Relaxed structures: In8N3As5

In In8N3As5, one As atom in 10 (site 1 of 2) was replaced by Si, Ge or Se. All runs used one cell of 32 atoms, in which the atoms and the lattice relaxed.

In8N3As5 (I-4m2), relaxed in r2SCAN (our DFT code):
{"group": "I-4m2", "cell": {"a": 8.057, "c": 11.356}, "sites": [["As", "2b", 0, 0, 0.5], ["As", "8h", 0.2477, 0.2523, 0.75], ["In", "8i", 0, 0.2481, 0.9001], ["In", "8i", 0, 0.2779, 0.3874], ["N", "2a", 0, 0, 0], ["N", "4f", 0, 0.5, 0.5003]]}

In8N3As5 (I-4m2), relaxed in PBEsol (our DFT code):
{"group": "I-4m2", "cell": {"a": 8.024, "c": 11.327}, "sites": [["As", "2b", 0, 0, 0.5], ["As", "8h", 0.2466, 0.2534, 0.75], ["In", "8i", 0, 0.2482, 0.9014], ["In", "8i", 0, 0.2783, 0.3868], ["N", "2a", 0, 0, 0], ["N", "4f", 0, 0.5, 0]]}

In8N3As5 (I-4m2), relaxed in SOGGA (VASP):
{"group": "I-4m2", "cell": {"a": 8.002, "c": 11.284}, "sites": [["As", "2b", 0, 0, 0.5], ["As", "8h", 0.2461, 0.2539, 0.75], ["In", "8i", 0, 0.2484, 0.902], ["In", "8i", 0, 0.2784, 0.3866], ["N", "2a", 0, 0, 0], ["N", "4f", 0, 0.5, 0.5001]]}

In8N3As5 (I-4m2), relaxed in HSE06 (our DFT code):
{"group": "I-4m2", "cell": {"a": 8.044, "c": 11.348}, "sites": [["As", "2b", 0, 0, 0.5], ["As", "8h", 0.2482, 0.2518, 0.75], ["In", "8i", 0, 0.248, 0.8996], ["In", "8i", 0, 0.2782, 0.3878], ["N", "2a", 0, 0, 0], ["N", "4f", 0, 0.5, 0.5005]]}

Si substituting for As (site 1 of 2) in In8N3As5 (I-4m2), 1 in 10, relaxed in r2SCAN (our DFT code):
32
Lattice="0.0261 8.0167 0.0227 8.0167 0.0261 -0.0227 0.0327 -0.0327 -11.4468" pbc="T T T"
As 4.09 3.974 -11.427
In 6.033 0.032 -10.338
In 2.044 7.983 -10.299
In 6.358 3.956 -10.16
In 1.858 3.972 -10.14
As 2.04 1.94 -8.572
Si 6.003 1.959 -8.596
As 2.059 6.006 -8.574
As 6.011 6.013 -8.598
In 8 2.314 -7.033
In 8.043 5.83 -7.03
In 4.076 1.989 -6.855
In 4.037 5.99 -6.849
As 8.019 0.046 -5.766
N 0.033 4.032 -5.697
N 4.03 4.005 -5.715
N 4.041 7.995 -5.695
In 2.052 4.01 -4.576
In 6.022 4.019 -4.581
In 2.261 8.009 -4.415
In 5.834 8.013 -4.415
As 1.984 2.02 -2.875
As 6.041 2.029 -2.873
As 2.003 5.982 -2.85
As 6.058 5.989 -2.849
In 4.008 1.797 -1.309
In 4.03 6.24 -1.286
In 0.014 1.984 -1.142
In 0.031 6.031 -1.125
N 0.053 4.012 -0.004
N 0.026 8.009 0.014
N 4.016 8.02 -0.005

Si substituting for As (site 1 of 2) in In8N3As5 (I-4m2), 1 in 10, relaxed in PBEsol (our DFT code):
32
Lattice="0.0341 7.9835 0.0324 7.9835 0.0341 -0.0324 0.0465 -0.0465 -11.4123" pbc="T T T"
As 4.105 3.944 -11.386
In 6.023 0.024 -10.336
In 2.063 7.937 -10.274
In 1.879 3.939 -10.098
In 6.37 3.93 -10.118
Si 5.969 1.925 -8.575
As 5.984 5.992 -8.577
As 2.052 1.906 -8.541
As 2.07 5.974 -8.543
In 7.974 2.325 -7.033
In 8.017 5.818 -7.02
In 4.068 1.979 -6.815
In 4.032 5.967 -6.812
As 7.989 0.06 -5.765
N 4.025 3.985 -5.699
N 8.023 4.052 -5.713
N 4.039 7.959 -5.667
In 2.053 3.991 -4.578
In 6.01 4.003 -4.584
In 2.268 7.973 -4.387
In 5.825 7.978 -4.39
As 1.967 2.018 -2.87
As 6.026 2.028 -2.869
As 1.99 5.942 -2.837
As 6.051 5.952 -2.836
In 3.992 1.793 -1.316
In 4.021 6.219 -1.287
In 0.017 1.978 -1.122
In 0.04 6.004 -1.096
N 0.066 3.991 0.007
N 0.034 7.976 0.025
N 4.007 7.99 -0.007

Si substituting for As (site 1 of 2) in In8N3As5 (I-4m2), 1 in 10, relaxed in SOGGA (VASP):
32
Lattice="0.0441 7.9601 0.0425 7.9601 0.0441 -0.0425 0.0609 -0.0609 -11.3627" pbc="T T T"
As 4.129 3.917 -11.329
In 6.022 0.016 -10.313
In 2.086 7.899 -10.23
In 6.393 3.909 -10.062
In 1.908 3.909 -10.046
As 2.063 1.876 -8.497
Si 5.947 1.897 -8.543
As 2.079 5.946 -8.501
As 5.969 5.973 -8.547
In 7.958 2.343 -7.025
In 8.002 5.818 -6.999
In 4.066 1.972 -6.773
In 4.032 5.953 -6.772
As 7.967 0.079 -5.757
N 4.025 3.972 -5.674
N 8.008 4.054 -5.697
N 4.043 7.933 -5.634
In 2.057 3.979 -4.566
In 6.007 3.991 -4.575
In 2.276 7.947 -4.359
In 5.827 7.952 -4.363
As 1.955 2.015 -2.861
As 6.014 2.025 -2.862
As 1.988 5.916 -2.819
As 6.047 5.927 -2.82
In 3.98 1.794 -1.319
In 4.02 6.204 -1.28
In 0.02 1.975 -1.107
In 0.051 5.984 -1.073
N 0.083 3.976 0.015
N 0.045 7.952 0.035
N 4.005 7.971 -0.005

Si substituting for As (site 1 of 2) in In8N3As5 (I-4m2), 1 in 10, relaxed in HSE06 (our DFT code):
32
Lattice="0.0242 7.9969 0.0207 7.9969 0.0242 -0.0207 0.0297 -0.0297 -11.4565" pbc="T T T"
As 4.081 3.965 -11.435
In 6.012 0.03 -10.349
In 2.033 7.964 -10.308
In 6.347 3.949 -10.174
In 1.852 3.965 -10.152
As 2.029 1.939 -8.582
Si 5.986 1.955 -8.603
As 2.049 5.991 -8.582
As 5.994 5.995 -8.603
In 7.979 2.316 -7.031
In 8.02 5.818 -7.032
In 4.061 1.981 -6.856
In 4.022 5.975 -6.856
As 7.996 0.05 -5.771
N 0.03 4.028 -5.702
N 4.017 3.996 -5.717
N 4.027 7.974 -5.698
In 2.044 4.003 -4.574
In 6.004 4.011 -4.58
In 2.25 7.989 -4.422
In 5.815 7.993 -4.421
As 1.982 2.013 -2.878
As 6.024 2.022 -2.874
As 2 5.971 -2.854
As 6.039 5.977 -2.85
In 3.997 1.789 -1.308
In 4.017 6.222 -1.285
In 0.015 1.978 -1.149
In 0.031 6.015 -1.133
N 0.056 4.002 -0.006
N 0.024 7.989 0.01
N 4.002 7.998 -0.009

Ge substituting for As (site 1 of 2) in In8N3As5 (I-4m2), 1 in 10, relaxed in r2SCAN (our DFT code):
32
Lattice="0.0367 8.0207 0.0295 8.0207 0.0367 -0.0295 0.0428 -0.0428 -11.463" pbc="T T T"
As 4.116 3.962 -11.44
In 6.045 0.007 -10.388
In 2.067 7.975 -10.312
In 1.884 3.969 -10.152
In 6.395 3.978 -10.188
As 2.053 1.932 -8.588
Ge 6 1.944 -8.612
As 2.073 6.001 -8.582
As 6.025 6.018 -8.606
In 8.034 2.339 -7.036
In 8.061 5.848 -7.043
In 4.047 5.995 -6.853
In 4.064 1.989 -6.836
As 8.019 0.06 -5.784
N 0.045 4.042 -5.696
N 4.039 4.011 -5.716
N 4.05 7.996 -5.691
In 2.063 4.018 -4.575
In 6.035 4.027 -4.587
In 2.267 8.013 -4.411
In 5.849 8.021 -4.416
As 1.989 2.024 -2.879
As 6.047 2.033 -2.88
As 2.014 5.985 -2.851
As 6.074 5.997 -2.852
In 4.014 1.798 -1.316
In 4.042 6.238 -1.291
In 0.019 1.985 -1.145
In 0.048 6.034 -1.127
N 0.071 4.016 -0.006
N 0.04 8.01 0.014
N 4.025 8.02 -0.011

Ge substituting for As (site 1 of 2) in In8N3As5 (I-4m2), 1 in 10, relaxed in PBEsol (our DFT code):
32
Lattice="0.0539 7.9887 0.0483 7.9887 0.0539 -0.0483 0.0696 -0.0696 -11.4247" pbc="T T T"
As 4.159 3.914 -11.389
In 6.052 -0.013 -10.401
In 2.111 7.917 -10.282
In 1.932 3.924 -10.099
In 6.44 3.946 -10.137
As 2.077 1.882 -8.552
Ge 5.964 1.892 -8.593
As 6.008 5.994 -8.585
As 2.1 5.963 -8.544
In 8.018 2.368 -7.048
In 8.049 5.849 -7.038
In 4.059 1.98 -6.785
In 4.054 5.974 -6.807
As 7.986 0.087 -5.796
N 4.044 3.993 -5.696
N 8.05 4.085 -5.725
N 4.06 7.959 -5.651
In 2.073 4 -4.573
In 6.036 4.013 -4.592
In 2.229 -0.011 -4.427
In 5.854 7.988 -4.381
As 1.971 2.02 -2.876
As 6.038 2.036 -2.88
As 2.012 5.944 -2.832
As 6.076 5.958 -2.836
In 4.001 1.798 -1.331
In 4.045 6.216 -1.286
In 0.027 1.98 -1.12
In 0.068 6.006 -1.091
N 0.098 3.994 0.013
N 0.06 7.977 0.032
N 4.027 7.993 -0.013

Ge substituting for As (site 1 of 2) in In8N3As5 (I-4m2), 1 in 10, relaxed in SOGGA (VASP):
32
Lattice="0.0694 7.9695 0.064 7.9695 0.0694 -0.064 0.0922 -0.0922 -11.3635" pbc="T T T"
As 4.207 3.876 -11.313
In 6.064 -0.027 -10.375
In 2.153 7.875 -10.225
In 6.491 3.92 -10.063
In 1.982 3.886 -10.033
Ge 5.942 1.853 -8.555
As 2.093 1.842 -8.497
As 2.119 5.93 -8.491
As 5.999 5.974 -8.548
In 8.008 2.402 -7.047
In 8.044 5.863 -7.013
In 4.063 5.965 -6.756
In 4.061 1.976 -6.735
As 7.964 0.118 -5.796
N 4.052 3.984 -5.664
N 8.045 4.098 -5.708
N 4.074 7.937 -5.607
In 2.084 3.99 -4.555
In 6.044 4.005 -4.582
In 2.227 -0.013 -4.41
In 5.867 7.966 -4.346
As 1.959 2.016 -2.866
As 6.033 2.036 -2.873
As 2.018 5.922 -2.809
As 6.081 5.933 -2.816
In 3.993 1.802 -1.336
In 4.053 6.201 -1.272
In 0.032 1.979 -1.1
In 0.086 5.988 -1.063
N 0.124 3.979 0.026
N 0.08 7.956 0.046
N 4.033 7.978 -0.01

Ge substituting for As (site 1 of 2) in In8N3As5 (I-4m2), 1 in 10, relaxed in HSE06 (our DFT code):
32
Lattice="0.035 8.0031 0.0262 8.0031 0.035 -0.0262 0.0379 -0.0379 -11.4736" pbc="T T T"
As 4.106 3.958 -11.45
In 6.021 0.008 -10.402
In 2.054 7.96 -10.324
In 1.876 3.965 -10.166
In 6.382 3.975 -10.2
As 2.045 1.934 -8.599
Ge 5.982 1.941 -8.618
As 2.064 5.991 -8.592
As 6.01 6.007 -8.611
In 8.016 2.341 -7.036
In 8.041 5.838 -7.045
In 4.033 5.981 -6.86
In 4.049 1.98 -6.835
As 7.999 0.065 -5.787
N 0.042 4.039 -5.704
N 4.026 4.003 -5.719
N 4.035 7.977 -5.692
In 2.054 4.012 -4.577
In 6.017 4.02 -4.587
In 2.256 7.995 -4.416
In 5.831 8.004 -4.423
As 1.987 2.02 -2.881
As 6.032 2.029 -2.881
As 2.008 5.973 -2.855
As 6.058 5.987 -2.855
In 4.004 1.793 -1.314
In 4.03 6.221 -1.294
In 0.019 1.979 -1.15
In 0.047 6.019 -1.134
N 0.074 4.007 -0.007
N 0.038 7.991 0.008
N 4.012 8 -0.019

Se substituting for As (site 1 of 2) in In8N3As5 (I-4m2), 1 in 10, relaxed in r2SCAN (our DFT code):
32
Lattice="0.0216 8.0449 0.0156 8.0449 0.0216 -0.0156 0.0222 -0.0222 -11.437" pbc="T T T"
N 0.047 3.993 -11.41
In 6.088 7.971 -10.396
In 2.048 8.02 -10.315
In 6.292 4.084 -10.2
In 1.834 4.02 -10.117
As 2.069 1.963 -8.585
Se 6.023 1.978 -8.586
As 2.08 6.059 -8.57
As 6.03 6.068 -8.571
In 0.084 2.225 -6.956
In 0.042 5.813 -7.023
In 3.971 2.022 -6.76
In 4.042 6.026 -6.825
N 4.025 0.008 -5.704
N 4.054 4.022 -5.716
N 8.06 4.047 -5.746
As 8.037 8.049 -5.716
In 2.049 4.034 -4.577
In 6.048 4.035 -4.594
In 2.214 0.006 -4.421
In 5.807 0.009 -4.397
As 1.982 2.043 -2.866
As 6.079 2.056 -2.867
As 2.011 6.012 -2.851
As 6.087 6.005 -2.853
In 4.032 1.784 -1.337
In 4.05 6.236 -1.297
In 0.012 2.004 -1.125
In 0.033 6.049 -1.126
N -0.001 0.009 -0.003
As 4.027 3.993 -0.003
N 4.052 8.047 -0.015

Se substituting for As (site 1 of 2) in In8N3As5 (I-4m2), 1 in 10, relaxed in PBEsol (our DFT code):
32
Lattice="0.0214 8.0124 0.0161 8.0124 0.0214 -0.0161 0.0229 -0.0229 -11.4049" pbc="T T T"
N 0.047 3.977 -11.376
In 6.065 7.94 -10.368
In 2.045 7.988 -10.295
In 6.262 4.064 -10.168
In 1.825 4.004 -10.081
As 2.064 1.948 -8.561
Se 5.994 1.965 -8.562
As 2.081 6.042 -8.546
As 5.999 6.047 -8.546
In 0.043 5.786 -7.01
In 0.082 2.211 -6.939
In 4.027 6.006 -6.796
In 3.957 2.013 -6.739
N 4.009 0.007 -5.686
N 4.039 4.008 -5.699
N 8.029 4.03 -5.732
As 7.999 8.009 -5.696
In 2.039 4.019 -4.573
In 6.028 4.02 -4.591
In 2.205 0.007 -4.408
In 5.778 0.009 -4.376
As 1.967 2.04 -2.86
As 6.063 2.057 -2.859
As 2 5.984 -2.843
As 6.069 5.972 -2.843
In 4.016 1.771 -1.343
In 4.035 6.21 -1.294
In 0.014 2 -1.112
In 0.035 6.023 -1.114
N 0.002 0.011 -0.004
As 4.004 3.971 -0.007
N 4.036 8.015 -0.016

Se substituting for As (site 1 of 2) in In8N3As5 (I-4m2), 1 in 10, relaxed in SOGGA (VASP):
32
Lattice="0.0223 7.9903 0.0164 7.9903 0.0223 -0.0164 0.0233 -0.0233 -11.3606" pbc="T T T"
N 0.048 3.966 -11.332
In 6.05 7.919 -10.334
In 2.043 7.966 -10.261
In 6.244 4.053 -10.129
In 1.819 3.994 -10.038
As 2.062 1.938 -8.527
Se 5.975 1.956 -8.529
As 2.081 6.03 -8.512
As 5.98 6.034 -8.514
In 0.045 5.768 -6.986
In 0.082 2.203 -6.912
In 4.017 5.992 -6.763
In 3.947 2.008 -6.707
N 3.998 0.008 -5.665
N 4.03 3.998 -5.677
N 8.007 4.019 -5.709
As 7.974 7.985 -5.673
In 2.033 4.011 -4.562
In 6.014 4.011 -4.577
In 2.197 0.008 -4.392
In 5.759 0.009 -4.354
As 1.958 2.04 -2.852
As 6.051 2.055 -2.848
As 1.994 5.966 -2.832
As 6.058 5.953 -2.828
In 4.004 1.764 -1.343
In 4.026 6.192 -1.289
In 0.016 1.996 -1.103
In 0.038 6.006 -1.102
N 0.004 0.012 -0.003
As 3.991 3.956 -0.007
N 4.025 7.993 -0.015

Se substituting for As (site 1 of 2) in In8N3As5 (I-4m2), 1 in 10, relaxed in HSE06 (our DFT code):
32
Lattice="0.0204 8.0343 0.0157 8.0343 0.0204 -0.0157 0.0223 -0.0223 -11.4278" pbc="T T T"
N 0.046 3.987 -11.397
In 6.079 7.959 -10.388
In 2.043 8.009 -10.307
In 6.286 4.075 -10.192
In 1.829 4.014 -10.111
As 2.064 1.961 -8.577
Se 6.015 1.975 -8.579
As 2.076 6.05 -8.563
As 6.022 6.058 -8.565
In 0.041 5.803 -7.015
In 0.082 2.225 -6.95
In 3.965 2.019 -6.753
In 4.036 6.016 -6.819
N 4.02 0.009 -5.698
N 4.048 4.014 -5.712
N 8.048 4.04 -5.744
As 8.026 8.038 -5.712
In 2.047 4.028 -4.573
In 6.038 4.028 -4.592
In 2.215 0.005 -4.42
In 5.797 0.009 -4.396
As 1.98 2.038 -2.863
As 6.071 2.052 -2.865
As 6.077 5.997 -2.851
As 2.009 6.004 -2.849
In 4.027 1.779 -1.333
In 4.043 6.231 -1.294
In 0.012 2 -1.122
In 0.032 6.042 -1.125
N 8.032 0.03 -0.017
As 4.022 3.988 -0.002
N 4.048 8.037 -0.016
